Relaxed structures: Cd3Zn2S2Se3

The amount of Te in Cd3Zn2S2Se3 was varied, by putting it in place of one S atom (next to 3 Cd and 1 Zn) in cells of 40 and 20 atoms. In each cell the atoms and the lattice relaxed.

Cd3Zn2S2Se3 (R3m), relaxed in r2SCAN:
{"group": "R3m", "cell": {"a": 4.113, "c": 51.061}, "sites": [["Cd", "3a", 0, 0, 0.2057], ["Cd", "3a", 0, 0, 0.7997], ["Cd", "3a", 0, 0, 0.9975], ["S", "3a", 0, 0, 0.2553], ["S", "3a", 0, 0, 0.6468], ["Se", "3a", 0, 0, 0.0493], ["Se", "3a", 0, 0, 0.4455], ["Se", "3a", 0, 0, 0.8512], ["Zn", "3a", 0, 0, 0.3977], ["Zn", "3a", 0, 0, 0.6013]]}

Te substituting for S (next to 3 Cd and 1 Zn) in Cd3Zn2S2Se3 (R3m), 12.5% Te, relaxed in r2SCAN:
40
Lattice="4.139 7.1689 0 -8.2777 -0.0002 -0.0013 4.1415 -2.3911 17.1214" pbc="T T T"
Se -2.067 3.583 2.513
Se -4.109 -0.018 2.616
Se -0.025 -0.017 2.616
Se 2.072 3.615 2.616
Zn -4.123 2.396 3.311
Zn -0.01 2.396 3.312
Zn -2.067 5.958 3.311
Zn 2.072 5.973 3.44
Se -4.119 2.398 5.758
Se -0.014 2.398 5.759
Se -2.066 5.952 5.758
Se 2.073 5.972 5.868
Cd 2.072 1.193 6.75
Cd -2.066 1.214 6.859
Cd -0.015 4.767 6.859
Cd 4.16 4.767 6.861
Se 2.07 1.195 9.385
Se -2.069 1.205 9.487
Se -0.009 4.774 9.487
Se 4.148 4.774 9.488
Cd -4.166 0.016 10.503
Cd 0.028 0.016 10.504
Cd 2.069 3.553 10.504
Cd -2.069 3.584 10.575
S 0.025 0.014 13.039
S 4.115 0.014 13.039
S 2.07 3.556 13.039
S 6.208 3.584 13.113
Zn -2.07 -1.195 13.548
Zn 2.07 -1.199 13.74
Zn -0.003 2.391 13.74
Zn 4.142 2.392 13.74
Te -2.067 -1.196 16.127
S 2.071 -1.186 16.077
S 0.01 2.384 16.077
S 4.132 2.384 16.077
Cd 2.071 1.194 16.975
Cd 6.21 1.364 17.099
Cd 4.288 4.693 17.099
Cd 8.132 4.694 17.099

Te substituting for S (next to 3 Cd and 1 Zn) in Cd3Zn2S2Se3 (R3m), 12.5% Te, relaxed in PBEsol:
40
Lattice="4.1085 7.1161 0 -8.217 0 -0.0021 4.1129 -2.3746 16.9712" pbc="T T T"
Se -2.052 3.557 2.489
Se -4.078 -0.017 2.59
Se -0.026 -0.017 2.59
Se 2.056 3.589 2.59
Zn -4.095 2.378 3.275
Zn -0.01 2.378 3.276
Zn -2.053 5.915 3.275
Zn 2.056 5.929 3.408
Se -4.089 2.381 5.71
Se -0.015 2.381 5.711
Se -2.052 5.909 5.71
Se 2.057 5.928 5.823
Cd 2.056 1.185 6.694
Cd -2.052 1.206 6.802
Cd -0.017 4.732 6.802
Cd 4.13 4.732 6.804
Se 2.057 1.184 9.306
Se -2.052 1.195 9.408
Se -0.007 4.737 9.408
Se 4.12 4.737 9.41
Cd -4.133 0.014 10.413
Cd 0.03 0.015 10.415
Cd 2.056 3.525 10.415
Cd -2.052 3.557 10.485
S 0.026 0.013 12.927
S 4.086 0.013 12.928
S 2.056 3.529 12.927
S 6.165 3.557 13.001
Zn -2.052 -1.187 13.419
Zn 2.056 -1.191 13.612
Zn -0.001 2.372 13.611
Zn 4.114 2.373 13.612
S 2.058 -1.176 15.938
S 0.014 2.364 15.937
S 4.102 2.364 15.938
Te -2.05 -1.189 15.984
Cd 2.058 1.184 16.824
Cd 6.166 1.354 16.943
Cd 4.261 4.656 16.943
Cd 8.073 4.657 16.943

Te substituting for S (next to 3 Cd and 1 Zn) in Cd3Zn2S2Se3 (R3m), 12.5% Te, relaxed in HSE06:
40
Lattice="4.1571 7.2003 0 -8.314 -0.0002 -0.0001 4.157 -2.4001 17.1492" pbc="T T T"
Se -2.078 3.6 2.522
Se -4.13 -0.016 2.614
Se -0.026 -0.016 2.614
Se 2.079 3.631 2.614
Zn -4.145 2.406 3.325
Zn -0.011 2.407 3.325
Zn -2.078 5.987 3.325
Zn 2.079 6 3.442
Se -4.142 2.408 5.789
Se -0.014 2.408 5.79
Se -2.078 5.983 5.789
Se 2.079 6 5.887
Cd 2.079 1.2 6.775
Cd -2.078 1.218 6.867
Cd -0.015 4.791 6.867
Cd 4.174 4.791 6.868
Se 2.078 1.2 9.416
Se -2.079 1.21 9.504
Se -0.009 4.795 9.504
Se 4.165 4.795 9.504
Cd -4.181 0.014 10.509
Cd 0.023 0.014 10.509
Cd 2.078 3.573 10.509
Cd -2.079 3.6 10.575
S 0.023 0.014 13.049
S 4.133 0.014 13.049
S 2.078 3.573 13.049
S 6.235 3.6 13.118
Zn -2.079 -1.2 13.564
Zn 2.078 -1.204 13.763
Zn -0.004 2.403 13.763
Zn 4.161 2.403 13.763
S 2.078 -1.19 16.118
S 0.008 2.395 16.118
S 4.148 2.395 16.118
Te -2.079 -1.2 16.154
Cd 2.078 1.2 17.005
Cd 6.235 1.364 17.118
Cd 4.299 4.718 17.118
Cd 8.172 4.719 17.118

Te substituting for S (next to 3 Cd and 1 Zn) in Cd3Zn2S2Se3 (R3m), 25% Te, relaxed in r2SCAN:
20
Lattice="2.0804 3.6033 0 4.1608 0 0 -2.0803 1.2011 -34.5077" pbc="T T T"
Cd 2.08 1.201 -34.272
Se 2.08 1.201 -31.646
Zn 2.08 3.603 -30.906
Se 2.08 3.603 -28.462
Cd 0 2.402 -27.433
Se 0 2.402 -24.801
Cd 2.08 1.201 -23.759
S 2.08 1.201 -21.222
Zn 2.08 3.603 -20.595
S 2.08 3.603 -18.273
Cd 0 2.402 -17.424
Se 4.161 2.402 -14.773
Zn 2.081 1.201 -14.03
Se 2.081 1.201 -11.588
Cd 2.081 3.603 -10.559
Se 2.081 3.603 -7.927
Cd 4.161 2.402 -6.884
S 4.161 2.402 -4.346
Zn 2.081 1.201 -3.716
Te 2.08 1.201 -1.087

Te substituting for S (next to 3 Cd and 1 Zn) in Cd3Zn2S2Se3 (R3m), 25% Te, relaxed in PBEsol:
20
Lattice="2.0631 3.5734 0 4.1261 0 0 -2.0633 1.1912 -34.2648" pbc="T T T"
Cd 2.063 1.191 -34.019
Se 2.063 1.191 -31.424
Zn 2.063 3.573 -30.682
Se 2.063 3.573 -28.256
Cd 0 2.382 -27.225
Se 0 2.382 -24.621
Cd 2.063 1.191 -23.581
S 2.063 1.191 -21.069
Zn 2.063 3.573 -20.456
S 2.063 3.573 -18.142
Cd 0 2.382 -17.304
Se 4.126 2.383 -14.672
Zn 2.063 1.191 -13.939
Se 2.063 1.191 -11.504
Cd 2.063 3.574 -10.486
Se 2.063 3.574 -7.87
Cd 4.126 2.383 -6.841
S 4.126 2.382 -4.316
Zn 2.063 1.191 -3.719
Te 2.063 1.191 -1.088

Te substituting for S (next to 3 Cd and 1 Zn) in Cd3Zn2S2Se3 (R3m), 25% Te, relaxed in HSE06:
20
Lattice="2.0897 3.6195 0 4.1794 0 0.0001 -2.0901 1.2067 -34.5547" pbc="T T T"
Cd 2.09 1.207 -34.329
Se 2.089 1.207 -31.697
Zn 2.089 3.62 -30.948
Se 2.089 3.62 -28.487
Cd -0.001 2.413 -27.474
Se -0.001 2.413 -24.834
Cd 2.089 1.207 -23.809
S 2.089 1.207 -21.267
Zn 2.089 3.62 -20.627
S 2.089 3.62 -18.289
Cd 0 2.413 -17.45
Se 4.18 2.413 -14.793
Zn 2.09 1.206 -14.041
Se 2.09 1.206 -11.581
Cd 2.09 3.619 -10.569
Se 2.09 3.619 -7.929
Cd 4.18 2.413 -6.903
S 4.179 2.413 -4.359
Zn 2.09 1.207 -3.721
Te 2.09 1.206 -1.076
